Relaxed structures: HfZr3VN5

Films of HfZr3VN5 with (110) faces were cut to different thicknesses. Each has the bulk's composition, and bare surfaces. The in-plane lattice was held at the bulk's, and all atoms relaxed.

HfZr3VN5 (I4mm), spin-polarized, not the ground state, relaxed in PBEsol:
{"group": "I4mm", "cell": {"a": 3.168, "c": 22.359}, "sites": [["Hf", "2a", 0, 0, 0.0991], ["N", "2a", 0, 0, 0.2001], ["N", "2a", 0, 0, 0.3997], ["N", "2a", 0, 0, 0.5985], ["N", "2a", 0, 0, 0.8041], ["N", "2a", 0, 0, 0.9976], ["V", "2a", 0, 0, 0.9003], ["Zr", "2a", 0, 0, 0.305], ["Zr", "2a", 0, 0, 0.4944], ["Zr", "2a", 0, 0, 0.7011]]}

The (110) surface of HfZr3VN5 (I4mm), 4.5 Å film, spin-polarized, not the ground state, relaxed in r2SCAN:
20
Lattice="11.5063 -0.0049 0 -0.8902 4.4426 0 0 0 15.2401" pbc="T T F"
N 6.645 1.332 6.411
Zr 0.108 0.022 6.534
N 2.217 0.444 6.482
Zr 4.344 0.87 6.53
N 8.436 4.001 6.523
Hf 8.843 1.772 6.565
N -0.436 2.223 6.555
N 3.918 3.096 6.572
Zr 6.177 3.548 6.57
V 1.768 2.665 6.687
V 2.213 0.443 8.553
N 0.009 0.002 8.685
N 4.363 0.874 8.668
Zr 6.622 1.327 8.67
N 8.881 1.78 8.717
Zr -0.337 2.243 8.706
Zr 3.899 3.092 8.71
Hf 8.397 3.993 8.675
N 1.771 2.665 8.758
N 6.2 3.553 8.829

The (110) surface of HfZr3VN5 (I4mm), 4.5 Å film, spin-polarized, not the ground state, relaxed in PBEsol:
20
Lattice="11.4017 0.0001 0 -0.8802 4.3928 0 0 0 15.2401" pbc="T T F"
N 6.598 1.322 6.448
Zr 0.11 0.022 6.544
N 2.201 0.441 6.499
Zr 4.294 0.86 6.539
N -0.381 2.208 6.517
N 3.834 3.053 6.528
N 8.341 3.956 6.523
Hf 8.799 1.763 6.567
Zr 6.089 3.505 6.565
V 1.758 2.637 6.748
V 2.198 0.441 8.492
N 0.059 0.012 8.723
N 4.275 0.857 8.713
Zr 6.529 1.308 8.675
N 8.782 1.76 8.717
Zr -0.33 2.218 8.696
N 1.761 2.637 8.741
Zr 3.854 3.057 8.701
Hf 8.359 3.96 8.673
N 6.158 3.518 8.792

The (110) surface of HfZr3VN5 (I4mm), 6.7 Å film, spin-polarized, not the ground state, relaxed in r2SCAN:
30
Lattice="11.5063 -0.0049 0 -0.8902 4.4426 0 0 0 17.4801" pbc="T T F"
N 6.661 1.335 6.358
N -0.408 2.229 6.43
N 3.883 3.088 6.43
N 8.44 4.002 6.418
N 2.213 0.443 6.547
Zr 0.109 0.022 6.594
Zr 4.314 0.864 6.594
Hf 8.87 1.777 6.608
Zr 6.175 3.548 6.581
V 1.76 2.663 6.806
N 0.028 0.006 8.74
V 2.191 0.439 8.74
N 4.335 0.869 8.74
Zr 6.637 1.33 8.74
N 8.898 1.783 8.74
Zr -0.377 2.235 8.74
N 1.789 2.669 8.74
Zr 3.973 3.107 8.74
N 6.181 3.549 8.74
Hf 8.37 3.988 8.74
V 1.76 2.663 10.674
Zr 0.109 0.022 10.886
N 2.213 0.443 10.934
Zr 4.314 0.864 10.886
Hf 8.87 1.777 10.872
Zr 6.175 3.548 10.899
N 6.661 1.335 11.123
N -0.408 2.229 11.05
N 3.883 3.088 11.05
N 8.44 4.002 11.062

The (110) surface of HfZr3VN5 (I4mm), 6.7 Å film, spin-polarized, not the ground state, relaxed in PBEsol:
30
Lattice="11.4017 0.0001 0 -0.8802 4.3928 0 0 0 17.4801" pbc="T T F"
N 6.602 1.323 6.375
N -0.371 2.21 6.441
N 3.827 3.051 6.439
N 8.348 3.957 6.421
Zr 0.114 0.023 6.615
N 2.193 0.439 6.566
Zr 4.272 0.856 6.616
Hf 8.791 1.762 6.612
Zr 6.112 3.509 6.589
V 1.756 2.636 6.853
N 0.041 0.008 8.74
V 2.159 0.433 8.74
N 4.284 0.858 8.74
Zr 6.563 1.315 8.74
N 8.807 1.765 8.74
Zr -0.372 2.21 8.74
N 1.774 2.64 8.74
Zr 3.931 3.072 8.74
N 6.136 3.514 8.74
Hf 8.325 3.953 8.74
V 1.756 2.636 10.628
Zr 0.114 0.023 10.865
N 2.193 0.439 10.914
Zr 4.272 0.856 10.864
Hf 8.791 1.762 10.868
Zr 6.112 3.509 10.891
N -0.371 2.21 11.039
N 3.827 3.051 11.042
N 6.602 1.323 11.105
N 8.348 3.957 11.059

The (110) surface of HfZr3VN5 (I4mm), 9.0 Å film, spin-polarized, not the ground state, relaxed in r2SCAN:
40
Lattice="11.5063 -0.0049 0 -0.8902 4.4426 0 0 0 19.7202" pbc="T T F"
N 6.667 1.336 6.408
N 11.059 2.216 6.445
N 3.943 3.101 6.441
N 2.211 0.443 6.495
N 8.42 3.998 6.468
Zr 0.133 0.027 6.577
Zr 4.29 0.86 6.571
Hf 8.888 1.781 6.594
V 1.772 2.666 6.575
Zr 6.154 3.544 6.553
N 6.16 3.545 8.636
N 0.041 0.008 8.674
V 2.202 0.441 8.745
N 4.342 0.87 8.668
N 8.909 1.785 8.659
N 1.774 2.666 8.728
Zr 6.634 1.329 8.793
Zr -0.301 2.25 8.78
Zr 3.852 3.082 8.777
Hf 8.394 3.992 8.794
Zr 0.144 0.029 10.94
Zr 4.297 0.861 10.943
Hf 8.839 1.771 10.927
Zr 6.189 3.551 10.927
N 2.219 0.445 10.992
N -0.404 2.23 11.046
V 1.756 2.662 10.975
N 6.605 1.323 11.084
N 3.897 3.091 11.052
N 8.464 4.006 11.061
V 2.218 0.444 13.145
Zr -0.313 2.248 13.143
Zr 3.845 3.081 13.149
Hf 8.443 4.002 13.126
Zr 6.599 1.322 13.167
N 1.765 2.664 13.225
N 11.504 -0.005 13.275
N 4.388 0.879 13.279
N 8.865 1.776 13.252
N 6.222 3.557 13.312

The (110) surface of HfZr3VN5 (I4mm), 9.0 Å film, spin-polarized, not the ground state, relaxed in PBEsol:
40
Lattice="11.4017 0.0001 0 -0.8802 4.3928 0 0 0 19.7202" pbc="T T F"
N 6.599 1.322 6.419
N 2.194 0.44 6.514
N -0.39 2.206 6.485
N 3.845 3.055 6.477
N 8.347 3.957 6.472
Zr 0.135 0.027 6.602
Zr 4.253 0.852 6.594
Hf 8.81 1.765 6.603
Zr 6.089 3.505 6.567
V 1.763 2.638 6.84
N 0.048 0.01 8.704
V 2.181 0.437 8.681
N 4.288 0.859 8.701
N 8.808 1.765 8.681
N 6.129 3.513 8.671
Zr 6.554 1.313 8.777
Zr -0.313 2.222 8.781
N 1.767 2.639 8.848
Zr 3.852 3.056 8.775
Hf 8.332 3.954 8.783
Zr 0.127 0.025 10.939
N 2.207 0.442 10.872
Zr 4.292 0.86 10.945
Hf 8.772 1.758 10.937
Zr 6.114 3.51 10.943
N 6.569 1.316 11.049
N -0.392 2.206 11.016
V 1.741 2.633 11.04
N 3.848 3.056 11.019
N 8.368 3.961 11.039
V 2.203 0.442 12.88
Zr -0.305 2.223 13.118
Zr 3.813 3.049 13.126
Hf 8.37 3.962 13.117
N 0.05 0.01 13.235
N 4.285 0.859 13.244
Zr 6.53 1.308 13.153
N 8.788 1.761 13.248
N 1.753 2.636 13.206
N 6.158 3.519 13.301
